Crystal record: NaAgGa2Se4 (I-42m)

This crystal was derived from NaAgIn2Te4 (I-42m) by replacing In by Ga, then replacing Te by Se.

We optimised the atoms and lattice with plane-wave HSE06 in VASP, keeping the symmetry. We then ran mBJ (VASP) on the result. For comparison we relaxed it with r2SCAN (VASP) and the machine-learned potential MACE-MPA-0.

Computing times, on virtual CPUs of a shared Intel Xeon server
Method | k-points | One run
HSE06 (VASP) | 3×3×3 | 6 min on 8 CPUs
r2SCAN (VASP) | 6×6×6 | 3.5 min on 2 CPUs
mBJ (VASP) | 6×6×6 | 6 min on 1 CPU
HSE12s (VASP) | 3×3×3 | 3.7 min on 12 CPUs
MACE-MPA-0 | n/a | under 1 s on 1 CPU
One run is the wall time to compute the 8-atom cell from scratch, at fixed geometry with those k-points, plus any analysis of its bands, orbitals and charges, which differs between methods. Semilocal runs correct the energies, forces and stresses of HSE06 (VASP) for a coarse k-mesh, and a single run's time leaves them out.

The HSE06 k-mesh is coarse, which can put its gap about 0.05 eV off.

Tetragonal, I-42m (No. 121), with a = 5.572 Å, c = 13.310 Å
Na 2a (0, 0, 0)
Ag 2b (0, 0, 1/2)
Ga 4d (0, 1/2, 1/4)
Se 8i (0.257, 0.257, 0.1427)

Na has 4 Se at 2.77 Å; Ga has 4 Se at 2.43 Å; Ag has 4 Se at 2.70 Å.

At 0 K, MACE-MPA-0 finds no imaginary vibration in a supercell of 64 atoms.

Band gap (eV): HSE06 gives 1.48, r2SCAN gives 0.92, mBJ gives 1.68
Formation energy (eV/atom): HSE06 gives −0.740, r2SCAN gives −0.728, MACE-MPA-0 gives −0.628
Volume per atom (Å³): HSE06 gives 25.83, r2SCAN gives 25.58, MACE-MPA-0 gives 26.62
Bulk modulus (GPa): MACE-MPA-0 gives 39
Harmonic-mean electron mass (m_e): r2SCAN gives 0.150, mBJ gives 0.241

In HSE06 the gap is nearly direct; the conduction edge is mainly Ga s and Se s. LDA in the program VASP disagrees on the band gap, giving 0.32 eV. Local-orbital LDA in the program SIESTA disagrees on the band gap, giving 0.36 eV.